Relaxed structures: GaAlAs2

In GaAlAs2, one Al atom in 9 (site 3 of 3) was replaced by Mg or Zn. All runs used one cell of 36 atoms, in which the atoms and the lattice relaxed.

GaAlAs2 (P3m1), relaxed in r2SCAN (VASP):
{"group": "P3m1", "cell": {"a": 3.999, "c": 19.771}, "sites": [["Al", "1b", "1/3", "2/3", 0.3332], ["Al", "1b", "1/3", "2/3", 0.6666], ["Al", "1c", "2/3", "1/3", 0.4998], ["As", "1b", "1/3", "2/3", 0.2084], ["As", "1b", "1/3", "2/3", 0.5418], ["As", "1b", "1/3", "2/3", 0.8749], ["As", "1c", "2/3", "1/3", 0.0415], ["As", "1c", "2/3", "1/3", 0.3751], ["As", "1c", "2/3", "1/3", 0.7082], ["Ga", "1b", "1/3", "2/3", 0.9996], ["Ga", "1c", "2/3", "1/3", 0.166], ["Ga", "1c", "2/3", "1/3", 0.8329]]}

Mg substituting for Al (site 3 of 3) in GaAlAs2 (P3m1), 1 in 9, relaxed in r2SCAN (VASP):
{"group": "P31m", "cell": {"a": 6.934, "c": 19.885}, "sites": [["Al", "1a", 0, 0, 0.335], ["Al", "2b", "1/3", "2/3", 0.3326], ["Al", "2b", "1/3", "2/3", 0.6657], ["Al", "3c", 0, 0.6625, 0.4998], ["As", "1a", 0, 0, 0.1245], ["As", "1a", 0, 0, 0.4591], ["As", "1a", 0, 0, 0.7951], ["As", "2b", "1/3", "2/3", 0.1261], ["As", "2b", "1/3", "2/3", 0.4557], ["As", "2b", "1/3", "2/3", 0.7914], ["As", "3c", 0, 0.6522, 0.6222], ["As", "3c", 0, 0.6645, 0.9595], ["As", "3c", 0, 0.668, 0.2915], ["Ga", "1a", 0, 0, 0.0003], ["Ga", "2b", "1/3", "2/3", 0.0024], ["Ga", "3c", 0, 0.6678, 0.835], ["Ga", "3c", 0, 0.6682, 0.168], ["Mg", "1a", 0, 0, 0.6656]]}

Mg substituting for Al (site 3 of 3) in GaAlAs2 (P3m1), 1 in 9, relaxed in PBEsol (GPAW):
{"group": "P31m", "cell": {"a": 6.951, "c": 19.929}, "sites": [["Al", "1a", 0, 0, 0.3355], ["Al", "2b", "1/3", "2/3", 0.3326], ["Al", "2b", "1/3", "2/3", 0.6656], ["Al", "3c", 0, 0.3377, 0.4999], ["As", "1a", 0, 0, 0.1245], ["As", "1a", 0, 0, 0.4596], ["As", "1a", 0, 0, 0.7945], ["As", "2b", "1/3", "2/3", 0.1263], ["As", "2b", "1/3", "2/3", 0.4558], ["As", "2b", "1/3", "2/3", 0.7911], ["As", "3c", 0, 0.3317, 0.2919], ["As", "3c", 0, 0.3356, 0.9593], ["As", "3c", 0, 0.3476, 0.6222], ["Ga", "1a", 0, 0, 0.0001], ["Ga", "2b", "1/3", "2/3", 0.0024], ["Ga", "3c", 0, 0.3318, 0.1682], ["Ga", "3c", 0, 0.3324, 0.8348], ["Mg", "1a", 0, 0, 0.6652]]}

Zn substituting for Al (site 3 of 3) in GaAlAs2 (P3m1), 1 in 9, relaxed in r2SCAN (VASP):
{"group": "P31m", "cell": {"a": 6.913, "c": 19.81}, "sites": [["Al", "1a", 0, 0, 0.6655], ["Al", "2b", "1/3", "2/3", 0.3344], ["Al", "2b", "1/3", "2/3", 0.6664], ["Al", "3c", 0, 0.3346, 0.4988], ["As", "1a", 0, 0, 0.2097], ["As", "1a", 0, 0, 0.5414], ["As", "1a", 0, 0, 0.8751], ["As", "2b", "1/3", "2/3", 0.209], ["As", "2b", "1/3", "2/3", 0.5425], ["As", "2b", "1/3", "2/3", 0.8747], ["As", "3c", 0, 0.3329, 0.7083], ["As", "3c", 0, 0.3329, 0.3755], ["As", "3c", 0, 0.3339, 0.0416], ["Ga", "1a", 0, 0, 0.9995], ["Ga", "2b", "1/3", "2/3", 0.999], ["Ga", "3c", 0, 0.3305, 0.1662], ["Ga", "3c", 0, 0.3329, 0.8323], ["Zn", "1a", 0, 0, 0.333]]}

Zn substituting for Al (site 3 of 3) in GaAlAs2 (P3m1), 1 in 9, relaxed in PBEsol (GPAW):
{"group": "P31m", "cell": {"a": 6.928, "c": 19.851}, "sites": [["Al", "1a", 0, 0, 0.3349], ["Al", "2b", "1/3", "2/3", 0.3341], ["Al", "2b", "1/3", "2/3", 0.6651], ["Al", "3c", 0, 0.6655, 0.5015], ["As", "1a", 0, 0, 0.1249], ["As", "1a", 0, 0, 0.4589], ["As", "1a", 0, 0, 0.7892], ["As", "2b", "1/3", "2/3", 0.1254], ["As", "2b", "1/3", "2/3", 0.4579], ["As", "2b", "1/3", "2/3", 0.7904], ["As", "3c", 0, 0.6661, 0.9581], ["As", "3c", 0, 0.6671, 0.2922], ["As", "3c", 0, 0.6693, 0.6248], ["Ga", "1a", 0, 0, 0.0004], ["Ga", "2b", "1/3", "2/3", 0.0009], ["Ga", "3c", 0, 0.667, 0.168], ["Ga", "3c", 0, 0.6695, 0.8333], ["Zn", "1a", 0, 0, 0.6666]]}
